Crystal record: Au2InSn (P4/mmm)

This crystal was built from Ag2InSn (P4/mmm; itself made from In by substitution) by replacing Ag by Au.

Structure relaxed by PBEsol in the program GPAW. Relaxed separately: the machine-learned potential PET-OMat-S and PBE (VASP).

Computing times, on virtual CPUs of a shared server
Method | k-points | One run
PBEsol (GPAW) | 8×8×8 | 2.3 min on 2 CPUs
PBE (VASP) | 8×8×8 | not given
r2SCAN+rVV10 (VASP) | 8×8×8 | not given
PET-OMat-S | n/a | under 1 s on 1 CPU
One run is the wall time to compute the 4-atom cell from scratch, at fixed geometry with those k-points, plus any analysis of its bands, orbitals and charges, which differs between methods.

The cell's proportions changed by 22% as it relaxed. A machine-learned potential finds that this structure, once disturbed, distorts and gains at least 122 meV per atom. The density of states is a broadened average over interpolated bands, and can be 20% or more from the value at the Fermi level itself. The Fermi velocity is from interpolated bands, which at times puts it 10 to 20% too low.

The crystal is tetragonal (P4/mmm). Its primitive cell in extended XYZ format, in Å:
4
Lattice="4.7071 0 0 0 4.7071 0 0 0 3.7306" pbc="T T T"
Au 0 2.354 1.865
Au 2.354 0 1.865
In 0 0 0
Sn 2.354 2.354 0

At 0 K, PET-OMat-S finds almost no stiffness against one strain.

Formation energy (eV/atom): PBEsol gives −0.085, PET-OMat-S gives −0.093, PBE gives −0.071
Volume per atom (Å³): PBEsol gives 20.66, PET-OMat-S gives 22.19, PBE gives 22.01
Density of states at E_F (states/eV per atom): PBEsol gives 0.34, PBE gives 0.35
Mean Fermi velocity (10⁵ m/s): PBEsol gives 11.2, PBE gives 10.7

It has no band gap in PBEsol. With 10×10×11 k-points in place of 8×8×8, PBEsol gives a density of states at E_F of 0.38 states/eV per atom.